Relaxed structures: ZnS

One point defect at a time was put into ZnS: S vacancy (site 1 of 2); S vacancy (site 2 of 2); Zn interstitial. The perfect cell has 32 atoms. Its lattice was held, and the atoms relaxed.

A neutral S vacancy (site 2 of 2) in ZnS (P63mc), 32-atom cell, relaxed in PBEsol:
31
Lattice="7.5698 0 0 -3.7849 6.5556 0 0 0 12.3917" pbc="T T T"
Zn 7.531 0.02 0.001
Zn 1.876 3.285 0.027
S 3.75 0.008 2.322
S 7.53 0.021 2.313
S 1.853 3.299 2.349
S 5.651 3.301 2.322
Zn 3.759 2.198 3.108
Zn -0.044 2.188 3.153
Zn -1.955 5.497 3.168
Zn 1.866 5.497 3.153
S 3.743 2.207 5.428
S -0.073 2.179 5.484
S 1.859 5.526 5.484
S -2.088 5.574 5.525
Zn 1.833 3.31 6.125
Zn -1.94 3.365 6.176
Zn -0.101 6.55 6.176
Zn 7.387 0.103 6.725
S 3.829 0.01 8.5
S 5.689 3.231 8.5
S 1.846 3.303 8.48
Zn 6.111 0.84 8.953
Zn 2.073 1.193 9.338
Zn 3.786 4.161 9.338
Zn -0.054 4.4 9.301
S 5.719 1.067 11.439
S 1.894 1.087 11.618
S -0.006 4.372 11.619
S 3.789 4.369 11.618
Zn 3.846 0.013 12.372
Zn 5.694 3.215 12.372

A neutral Zn interstitial in ZnS (P63mc), 32-atom cell, relaxed in PBEsol:
{"group": "P3m1", "cell": {"a": 7.57, "c": 12.392}, "sites": [["S", "1a", 0, 0, 0.9352], ["S", "1b", "1/3", "2/3", 0.4329], ["S", "1c", "2/3", "1/3", 0.1865], ["S", "1c", "2/3", "1/3", 0.7013], ["S", "3d", 0.167, 0.3341, 0.6867], ["S", "3d", 0.1695, 0.3391, 0.1805], ["S", "3d", 0.349, 0.1745, 0.4436], ["S", "3d", 0.5003, 0.0007, 0.9369], ["Zn", "1a", 0, 0, 0.3509], ["Zn", "1a", 0, 0, 0.7488], ["Zn", "1b", "1/3", "2/3", 0.2437], ["Zn", "1c", "2/3", "1/3", 0.5202], ["Zn", "1c", "2/3", "1/3", 0.9989], ["Zn", "3d", 0.0042, 0.5021, 0.7514], ["Zn", "3d", 0.1675, 0.3349, 0.9958], ["Zn", "3d", 0.1688, 0.3376, 0.5005], ["Zn", "3d", 0.333, 0.1665, 0.2465]]}
